Relaxed structures: MoCrB4

The amount of P in MoCrB4 was varied, by putting it in place of one B atom (site 4 of 4) in cells of 36 and 12 atoms. In each cell the atoms and the lattice relaxed.

P substituting for B (site 4 of 4) in MoCrB4 (R-3m), 4.17% P, relaxed in PBE (VASP):
36
Lattice="4.5066 -2.6019 -0.0002 -4.5061 -2.6011 0.0001 1.5026 -0.8675 -13.4604" pbc="T T T"
B 1.503 -4.336 -13.119
B 0.001 -1.734 -13.118
B 3.005 -1.735 -13.119
Cr -1.5 -2.603 -11.657
Cr 1.506 -2.602 -11.659
Cr 4.509 -2.604 -11.659
B 1.502 -4.336 -10.301
B 0.001 -3.469 -10.257
B 3.004 -3.468 -10.258
B 0.001 -1.734 -10.301
B 3.005 -1.735 -10.301
B 1.502 -0.867 -10.258
Mo -1.504 -2.6 -8.666
Mo 1.501 -2.601 -8.674
Mo 4.505 -2.601 -8.674
B -3.002 -3.468 -7.084
B -0.001 -3.468 -7.083
B 3.005 -3.471 -7.084
B -1.502 -2.601 -6.461
B 1.503 -2.602 -6.451
B 4.507 -2.602 -6.451
Mo 0.028 -3.485 -4.858
Mo 3.007 -3.44 -4.858
Mo 1.478 -0.884 -4.857
P -1.502 -2.602 -3.228
B 1.503 -2.602 -3.21
B 4.507 -2.602 -3.21
B 1.395 -4.274 -3.132
B 3.004 -1.859 -3.132
B 0.108 -1.672 -3.132
Cr -3.005 -3.465 -1.748
Cr -0.003 -3.467 -1.749
Cr 3.002 -3.47 -1.748
B 1.503 -4.336 -0.264
B 0 -1.734 -0.264
B 3.004 -1.735 -0.265

P substituting for B (site 4 of 4) in MoCrB4 (R-3m), 12.5% P, relaxed in PBE (VASP):
12
Lattice="-1.4721 2.5497 0 1.4721 2.5497 0 -1.4721 -0.8499 -14.9541" pbc="T T T"
B -1.472 0.85 -14.343
Cr -1.472 2.55 -12.84
B -1.472 0.85 -11.446
B 0 1.7 -11.431
Mo -1.472 2.55 -9.798
B 0 1.7 -8.168
B -1.472 2.55 -7.542
Mo 0 1.7 -6.019
P -1.472 2.55 -3.81
B 0 3.4 -2.906
Cr 0 1.7 -1.408
B 0 3.4 -0.013
